Relaxed structures: InGaSe2

Sheets with different numbers of (100) layers were taken from layered InGaSe2, stacked as in the bulk. Indices refer to the conventional cell of the ordered crystal (Cm). Each sheet stands free in vacuum, and its atoms and in-plane lattice relaxed.

InGaSe2 (Cm), relaxed in PBE+D3(BJ) (VASP):
{"group": "Cm", "cell": {"a": 33.254, "b": 3.894, "c": 6.754, "beta": 101.71}, "sites": [["Ga", "2a", 0.0435, 0, 0.0402], ["Ga", "2a", 0.2926, 0, 0.9589], ["Ga", "2a", 0.2926, 0.5, 0.4603], ["Ga", "2a", 0.4554, 0, 0.4523], ["In", "2a", 0.036, 0.5, 0.5373], ["In", "2a", 0.2121, 0.5, 0.3803], ["In", "2a", 0.2121, 0, 0.8787], ["In", "2a", 0.4629, 0.5, 0.9645], ["Se", "2a", 0.0774, 0.5, 0.2365], ["Se", "2a", 0.0782, 0, 0.7515], ["Se", "2a", 0.17, 0, 0.5041], ["Se", "2a", 0.1705, 0.5, 0.0049], ["Se", "2a", 0.3271, 0.5, 0.161], ["Se", "2a", 0.3275, 0, 0.6612], ["Se", "2a", 0.4206, 0, 0.0941], ["Se", "2a", 0.4214, 0.5, 0.5809]]}

A sheet of InGaSe2 (Cm), 1 layer, relaxed in PBE+D3(BJ) (VASP):
8
Lattice="6.7367 0 0 0 3.894 0 0 0 18.1301" pbc="T T F"
Se 4.486 0 6.501
Se 1.118 1.947 6.501
In 2.239 0 7.869
In 5.608 1.947 7.869
Ga 2.239 0 10.494
Ga 5.608 1.947 10.494
Se 4.485 0 11.633
Se 1.117 1.947 11.633

A sheet of InGaSe2 (Cm), 2 layers, relaxed in PBE+D3(BJ) (VASP):
16
Lattice="6.7476 0 0 0 3.89 0 0 0 26.2954" pbc="T T F"
Se 4.492 0 6.49
Se 1.115 1.945 6.494
In 2.245 0 7.858
In 5.614 1.945 7.861
Ga 2.245 0 10.481
Ga 5.614 1.945 10.485
Se 4.491 0 11.622
Se 1.118 1.945 11.612
Se 2.203 0 14.669
Se 5.671 1.945 14.696
Ga 0.02 0 15.803
In 3.363 1.945 16.049
In 6.735 0 18.429
Ga 3.394 1.945 18.676
Se 2.298 0 19.785
Se 5.575 1.945 19.816
